Relaxed structures: Sn2SiGe3

In Sn2SiGe3, every Sn atom was replaced by W, Pt or Pb. Each began in the structure of Sn2SiGe3, and the atoms and the lattice relaxed within its symmetry.

Pt2SiGe3 (Cm), held on the lattice of Sn2SiGe3, relaxed in PBEsol (GPAW):
{"group": "Cm", "cell": {"a": 13.882, "b": 4.194, "c": 5.929, "beta": 115.19}, "sites": [["Ge", "2a", 0.1566, 0.5, 0.1443], ["Ge", "2a", 0.1635, 0, 0.8796], ["Ge", "2a", 0.3491, 0.5, 0.6262], ["Pt", "2a", 0.3438, 0, 0.8613], ["Pt", "2a", 0.4959, 0.5, 0.4761], ["Si", "2a", 0.4911, 0, 0.2625]]}
